Relaxed structures: Cd5Zn2Se7

In Cd5Zn2Se7, every Zn atom was replaced by Mg, Hg or Pb. Each began in the structure of Cd5Zn2Se7, and the atoms and the lattice relaxed within its symmetry.

Cd5Mg2Se7 (R3m), relaxed in r2SCAN (VASP):
{"group": "R3m", "cell": {"a": 4.302, "c": 73.677}, "sites": [["Cd", "3a", 0, 0, 0.2845], ["Cd", "3a", 0, 0, 0.43], ["Cd", "3a", 0, 0, 0.7148], ["Cd", "3a", 0, 0, 0.8574], ["Cd", "3a", 0, 0, 0.9996], ["Mg", "3a", 0, 0, 0.1432], ["Mg", "3a", 0, 0, 0.5705], ["Se", "3a", 0, 0, 0.0357], ["Se", "3a", 0, 0, 0.1781], ["Se", "3a", 0, 0, 0.3205], ["Se", "3a", 0, 0, 0.4662], ["Se", "3a", 0, 0, 0.6053], ["Se", "3a", 0, 0, 0.7508], ["Se", "3a", 0, 0, 0.8934]]}

Cd5Mg2Se7 (R3m), relaxed in PBEsol (VASP):
{"group": "R3m", "cell": {"a": 4.28, "c": 73.15}, "sites": [["Cd", "3a", 0, 0, 0.2847], ["Cd", "3a", 0, 0, 0.4298], ["Cd", "3a", 0, 0, 0.7147], ["Cd", "3a", 0, 0, 0.8573], ["Cd", "3a", 0, 0, 0.9997], ["Mg", "3a", 0, 0, 0.143], ["Mg", "3a", 0, 0, 0.5705], ["Se", "3a", 0, 0, 0.0357], ["Se", "3a", 0, 0, 0.1782], ["Se", "3a", 0, 0, 0.3207], ["Se", "3a", 0, 0, 0.4659], ["Se", "3a", 0, 0, 0.6057], ["Se", "3a", 0, 0, 0.7507], ["Se", "3a", 0, 0, 0.8934]]}

Cd5Pb2Se7 (R3m), unstable to distortion according to a learned potential, relaxed in PBEsol (VASP):
{"group": "R3m", "cell": {"a": 4.337, "c": 79.604}, "sites": [["Cd", "3a", 0, 0, 0.1427], ["Cd", "3a", 0, 0, 0.2875], ["Cd", "3a", 0, 0, 0.5771], ["Cd", "3a", 0, 0, 0.7084], ["Cd", "3a", 0, 0, 0.998], ["Pb", "3a", 0, 0, 0.4249], ["Pb", "3a", 0, 0, 0.8592], ["Se", "3a", 0, 0, 0.1092], ["Se", "3a", 0, 0, 0.2539], ["Se", "3a", 0, 0, 0.386], ["Se", "3a", 0, 0, 0.5435], ["Se", "3a", 0, 0, 0.6749], ["Se", "3a", 0, 0, 0.8202], ["Se", "3a", 0, 0, 0.9644]]}
